Triclinic Cd2PbS2Se from first principles

Cd2PbS2Se was derived from Hg3S2Se (C2; itself made from HgS by substitution) by replacing 66.7% of the Hg by Cd in an ordered pattern, then replacing Hg by Pb.

Method
The geometry is from HSE06 (our DFT code, 420 eV cutoff). Values from r2SCAN (our DFT code) and the machine-learned potential PET-OMAD-S follow a separate relaxation.

Computing times, on virtual CPUs of a shared AMD EPYC server
Method | k-points | One run
HSE06 (our DFT code) | 4×3×2 | 86 s on 2 CPUs
r2SCAN (our DFT code) | 6×4×3 | 3.2 min on 1 CPU
GLLB-SC (GPAW) | 6×4×3 | not given
PBEsol0 (VASP) | 3×2×2 | not given
PET-OMAD-S | n/a | under 1 s on 1 CPU
One run is the wall time to compute the 12-atom cell from scratch, at fixed geometry with those k-points, plus any analysis of its bands, orbitals and charges, which differs between methods. Semilocal runs correct the energies, forces and stresses of HSE06 (our DFT code) for a coarse k-mesh, and a single run's time leaves them out.

Spin-orbit coupling is left out of the properties listed below, though the crystal holds Pb. The formation energy's elemental references include the S8 molecule. The HSE06 k-mesh is coarse, which can put its gap about 0.05 eV off.

Structure
The crystal is triclinic (P1). Its primitive cell in POSCAR format:
Cd2PbS2Se
1.0
0.0283 4.08 -0.0756
-7.2906 -0.0501 -0.0912
3.7613 -2.2 10.0935
S Se Pb Cd
4 2 2 4
Direct
0.9583 0.9689 0.3175
0.467 0.4299 0.3384
0.6448 0.0338 0.6326
0.104 0.5373 0.6899
0.8848 0.5118 0.0282
0.44 0.9911 0.9908
0.238 0.2547 0.8308
0.0588 0.7572 0.4936
0.7254 0.7063 0.8397
0.3952 0.7959 0.1609
0.8857 0.2684 0.1856
0.6981 0.2447 0.4918

Properties
Band gap (eV): HSE06 gives 1.68, r2SCAN gives 1.13
Formation energy (eV/atom): HSE06 gives −0.604, r2SCAN gives −0.681, PET-OMAD-S gives −0.507
Volume per atom (Å³): HSE06 gives 24.80, r2SCAN gives 24.01, PET-OMAD-S gives 23.46
Bulk modulus (GPa): PET-OMAD-S gives 31

In HSE06 the gap is indirect. PBEsol in our DFT code disagrees on the band gap, giving 0.60 eV. The hybrid PBEsol0 in the program VASP disagrees on the band gap, giving 2.14 eV. Local-orbital LDA in the program SIESTA has no result, as its relaxation didn't settle in 14 steps.

Stability
At 0 K, HSE06 finds no imaginary vibration at the zone centre.